Relaxed structures: Y

Films of Y were cut with (0001), (10-10), (11-20) or (10-11) faces. Each has the bulk's composition, and bare surfaces. The in-plane lattice was held at the bulk's, and all atoms relaxed.

The (0001) surface of Y (P63/mmc), 8.4 Å film, relaxed in PBEsol (GPAW):
3
Lattice="3.5942 0 0 -1.7971 3.1127 0 0 0 18.5889" pbc="T T F"
Y 1.797 1.038 6.558
Y 0 2.075 9.294
Y 1.797 1.038 12.031

The (0001) surface of Y (P63/mmc), 8.4 Å film, relaxed in LDA (CP2K):
3
Lattice="3.5401 0 0 -1.7701 3.0658 0 0 0 18.5889" pbc="T T F"
Y 1.77 1.022 6.593
Y 0 2.044 9.294
Y 1.77 1.022 11.996

The (10-10) surface of Y (P63/mmc), 9.3 Å film, relaxed in LDA (CP2K):
6
Lattice="3.5401 0 0 0 5.5415 0 0 0 20.2616" pbc="T T F"
Y 1.77 4.156 6.635
Y 0 1.385 7.707
Y 0 4.156 9.57
Y 1.77 1.385 10.692
Y 1.77 4.156 12.554
Y 0 1.385 13.626

The (11-20) surface of Y (P63/mmc), 9.0 Å film, relaxed in LDA (CP2K):
10
Lattice="5.5415 0 0 0 6.1316 0 0 0 20.1871" pbc="T T F"
Y 4.156 1.134 6.65
Y 1.385 4.998 6.65
Y 1.385 1.99 8.364
Y 4.156 4.141 8.364
Y 4.156 1.058 10.094
Y 1.385 5.074 10.094
Y 1.385 1.99 11.823
Y 4.156 4.141 11.823
Y 4.156 1.134 13.537
Y 1.385 4.998 13.537

The (10-11) surface of Y (P63/mmc), 8.2 Å film, relaxed in LDA (CP2K):
6
Lattice="3.5401 0 0 -1.7701 6.333 0 0 0 18.8911" pbc="T T F"
Y 0 2.212 6.672
Y 0 5.685 7.123
Y 1.77 3.699 9.203
Y 0 0.797 9.688
Y 0 5.145 11.768
Y 1.77 2.285 12.219
